Computed properties of Pd5Pb (C2/m)

This crystal was modelled from Pt5In (C2/m) by replacing In by Sn, then replacing Pt by Pd, then replacing Sn by Pb.

How was it computed?
The geometry is from r2SCAN (our DFT code, 500 eV cutoff) under symmetry constraints. Values from the hybrid HSE06 (our DFT code), PBEsol (our DFT code) and the machine-learned potential PET-MAD-S 1.6 follow a separate relaxation.

Computing times, on virtual CPUs of a shared AMD EPYC server
Method | k-points | One run
r2SCAN (our DFT code) | 10×10×8 | 2 min on 1 CPU
r2SCAN (VASP) | 10×10×8 | not given
PBEsol (our DFT code) | 10×10×8 | 82 s on 1 CPU
LAK (VASP) | 10×10×8 | not given
r2SCAN-L (VASP) | 10×10×8 | not given
HSE06 (our DFT code) | 8×8×7 | 1.7 min on 6 CPUs
HISS (our DFT code) | 8×8×7 | 1.7 min on 6 CPUs
PET-MAD-S 1.6 | n/a | under 1 s on 1 CPU
One run is the wall time to compute the 6-atom cell from scratch, at fixed geometry with those k-points, plus any analysis of its bands, orbitals and charges, which differs between methods.

HSE06 tends to make a metal's bands too wide and its moments too large, so a GGA is often nearer to measurement. The density of states is a broadened average over interpolated bands, and can be 20% or more from the value at the Fermi level itself.

Where are the atoms?
The crystal is monoclinic (C2/m). Its primitive cell in POSCAR format:
Pd5Pb
1.0
2.4517 -4.2904 0.0108
2.4517 4.2904 0.0108
-1.5889 0 4.5944
Pb Pd
1 5
Direct
0.5 0.5 0.5
0 0 0
0.6697 0.3303 0
0.3303 0.6697 0
0.8339 0.1661 0.5
0.1661 0.8339 0.5

What does the calculation predict?
Property | r2SCAN | HSE06 | PBEsol | PET-MAD-S 1.6
Formation energy (eV/atom) | −0.220 | −0.351 | −0.193 | −0.211
Volume per atom (Å³) | 16.13 | 16.08 | 15.74 | 16.23
Bulk modulus (GPa) | n/a | n/a | 175 | 141
Density of states at E_F (states/eV per atom) | 0.58 | 0.37 | 0.67 | n/a
Shear modulus (GPa) | n/a | n/a | 45 | 36
Debye temperature from elasticity (K) | n/a | n/a | 248 | 223
Highest phonon at Γ (cm⁻¹) | 198 | 199 | 207 | 189

It has no band gap in r2SCAN, and the states at the Fermi level are mainly Pd d. It has none in HSE06 or HISS either.

What is known of its stability?
At 0 K, r2SCAN finds no imaginary vibration at the zone centre.